Relaxed structures: TaC

Biaxial strain was applied to TaC in the (001) plane. Positive strain is tensile. The atoms and the rest of the lattice relaxed, so that the only stress is the imposed one.

TaC (Fm-3m), relaxed in rVV10 (Quantum ESPRESSO):
{"group": "Fm-3m", "cell": {"a": 4.499}, "sites": [["C", "4b", 0, 0, 0.5], ["Ta", "4a", 0, 0, 0]]}

TaC (Fm-3m), -1.6% biaxial strain in the (001) plane, relaxed in r2SCAN (VASP):
{"group": "I4/mmm", "cell": {"a": 3.108, "c": 4.488}, "sites": [["C", "2b", 0, 0, 0.5], ["Ta", "2a", 0, 0, 0]]}

TaC (Fm-3m), -1.6% biaxial strain in the (001) plane, relaxed in rVV10 (Quantum ESPRESSO):
{"group": "I4/mmm", "cell": {"a": 3.13, "c": 4.519}, "sites": [["C", "2b", 0, 0, 0.5], ["Ta", "2a", 0, 0, 0]]}

TaC (Fm-3m), -0.8% biaxial strain in the (001) plane, relaxed in r2SCAN (VASP):
{"group": "I4/mmm", "cell": {"a": 3.134, "c": 4.478}, "sites": [["C", "2b", 0, 0, 0.5], ["Ta", "2a", 0, 0, 0]]}

TaC (Fm-3m), -0.8% biaxial strain in the (001) plane, relaxed in rVV10 (Quantum ESPRESSO):
{"group": "I4/mmm", "cell": {"a": 3.156, "c": 4.509}, "sites": [["C", "2b", 0, 0, 0.5], ["Ta", "2a", 0, 0, 0]]}

TaC (Fm-3m), +0.8% biaxial strain in the (001) plane, relaxed in r2SCAN (VASP):
{"group": "I4/mmm", "cell": {"a": 3.184, "c": 4.457}, "sites": [["C", "2b", 0, 0, 0.5], ["Ta", "2a", 0, 0, 0]]}

TaC (Fm-3m), +0.8% biaxial strain in the (001) plane, relaxed in rVV10 (Quantum ESPRESSO):
{"group": "I4/mmm", "cell": {"a": 3.207, "c": 4.489}, "sites": [["C", "2b", 0, 0, 0.5], ["Ta", "2a", 0, 0, 0]]}

TaC (Fm-3m), +1.6% biaxial strain in the (001) plane, relaxed in r2SCAN (VASP):
{"group": "I4/mmm", "cell": {"a": 3.21, "c": 4.447}, "sites": [["C", "2b", 0, 0, 0.5], ["Ta", "2a", 0, 0, 0]]}

TaC (Fm-3m), +1.6% biaxial strain in the (001) plane, relaxed in rVV10 (Quantum ESPRESSO):
{"group": "I4/mmm", "cell": {"a": 3.232, "c": 4.479}, "sites": [["C", "2b", 0, 0, 0.5], ["Ta", "2a", 0, 0, 0]]}

TaC (Fm-3m), +1.6% biaxial strain in the (001) plane, relaxed in rSCAN (VASP):
{"group": "I4/mmm", "cell": {"a": 3.205, "c": 4.442}, "sites": [["C", "2b", 0, 0, 0.5], ["Ta", "2a", 0, 0, 0]]}

TaC (Fm-3m), +1.6% biaxial strain in the (001) plane, other dimensions held, relaxed in r2SCAN (VASP):
{"group": "I4/mmm", "cell": {"a": 3.21, "c": 4.468}, "sites": [["C", "2b", 0, 0, 0.5], ["Ta", "2a", 0, 0, 0]]}

TaC (Fm-3m), +1.6% biaxial strain in the (001) plane, other dimensions held, relaxed in rVV10 (Quantum ESPRESSO):
{"group": "I4/mmm", "cell": {"a": 3.232, "c": 4.499}, "sites": [["C", "2b", 0, 0, 0.5], ["Ta", "2a", 0, 0, 0]]}
